Relaxed structures: Hf2ZrTiN4

In Hf2ZrTiN4, every Zr atom was replaced by V or Nb. Each began in the structure of Hf2ZrTiN4, and the atoms and the lattice relaxed within its symmetry.

Hf2ZrTiN4 (Pmm2), relaxed in r2SCAN:
{"group": "Pmm2", "cell": {"a": 3.174, "b": 4.482, "c": 6.343}, "sites": [["Hf", "1a", 0, 0, 0.0029], ["Hf", "1d", 0.5, 0.5, 0.7428], ["N", "1b", 0, 0.5, 0.5071], ["N", "1b", 0, 0.5, 0.9938], ["N", "1c", 0.5, 0, 0.2523], ["N", "1c", 0.5, 0, 0.7481], ["Ti", "1a", 0, 0, 0.4951], ["Zr", "1d", 0.5, 0.5, 0.2579]]}

Hf2ZrTiN4 (Pmm2), relaxed in PBEsol:
{"group": "Pmm2", "cell": {"a": 3.152, "b": 4.457, "c": 6.298}, "sites": [["Hf", "1a", 0, 0, 0.0019], ["Hf", "1d", 0.5, 0.5, 0.7439], ["N", "1b", 0, 0.5, 0.5054], ["N", "1b", 0, 0.5, 0.9951], ["N", "1c", 0.5, 0, 0.255], ["N", "1c", 0.5, 0, 0.7453], ["Ti", "1a", 0, 0, 0.4969], ["Zr", "1d", 0.5, 0.5, 0.2565]]}

Hf2VTiN4 (Pmm2), spin-polarized, relaxed in PBEsol:
{"group": "Pmm2", "cell": {"a": 3.075, "b": 4.362, "c": 6.12}, "sites": [["Hf", "1a", 0, 0, 0.0128], ["Hf", "1d", 0.5, 0.5, 0.7385], ["N", "1b", 0, 0.5, 0.0048], ["N", "1b", 0, 0.5, 0.4883], ["N", "1c", 0.5, 0, 0.2605], ["N", "1c", 0.5, 0, 0.7444], ["Ti", "1a", 0, 0, 0.49], ["V", "1d", 0.5, 0.5, 0.2607]]}

Hf2NbTiN4 (Pmm2), relaxed in PBEsol:
{"group": "Pmm2", "cell": {"a": 3.114, "b": 4.405, "c": 6.249}, "sites": [["Hf", "1a", 0, 0, 0.0072], ["Hf", "1d", 0.5, 0.5, 0.7421], ["N", "1b", 0, 0.5, 0.5018], ["N", "1b", 0, 0.5, 0.9963], ["N", "1c", 0.5, 0, 0.2588], ["N", "1c", 0.5, 0, 0.7448], ["Nb", "1d", 0.5, 0.5, 0.2559], ["Ti", "1a", 0, 0, 0.4931]]}

Hf2VTiN4 (Pmm2), held on the lattice of Hf2ZrTiN4, spin-polarized, relaxed in r2SCAN:
{"group": "Pmm2", "cell": {"a": 3.174, "b": 4.482, "c": 6.343}, "sites": [["Hf", "1a", 0, 0, 0.0157], ["Hf", "1d", 0.5, 0.5, 0.7369], ["N", "1b", 0, 0.5, 0.4981], ["N", "1b", 0, 0.5, 0.9943], ["N", "1c", 0.5, 0, 0.2541], ["N", "1c", 0.5, 0, 0.7504], ["Ti", "1a", 0, 0, 0.4877], ["V", "1d", 0.5, 0.5, 0.2627]]}

Hf2VTiN4 (Pmm2), held on the lattice of Hf2ZrTiN4, spin-polarized, relaxed in PBEsol:
{"group": "Pmm2", "cell": {"a": 3.152, "b": 4.457, "c": 6.298}, "sites": [["Hf", "1a", 0, 0, 0.014], ["Hf", "1d", 0.5, 0.5, 0.7365], ["N", "1b", 0, 0.5, 0.491], ["N", "1b", 0, 0.5, 0.9993], ["N", "1c", 0.5, 0, 0.2561], ["N", "1c", 0.5, 0, 0.7472], ["Ti", "1a", 0, 0, 0.4859], ["V", "1d", 0.5, 0.5, 0.2701]]}
